Relaxed structures: PtIn2

In PtIn2, every In atom was replaced by Al, Zn, Ga or Hg. Each began in the structure of PtIn2, and the atoms and the lattice relaxed within its symmetry.

PtHg2 (Fm-3m), relaxed in PBE (VASP):
{"group": "Fm-3m", "cell": {"a": 6.531}, "sites": [["Hg", "8c", 0.25, 0.25, 0.25], ["Pt", "4a", 0, 0, 0]]}

PtAl2 (Fm-3m), held on the lattice of PtIn2, relaxed in PBE (VASP):
{"group": "Fm-3m", "cell": {"a": 6.477}, "sites": [["Al", "8c", 0.25, 0.25, 0.25], ["Pt", "4a", 0, 0, 0]]}
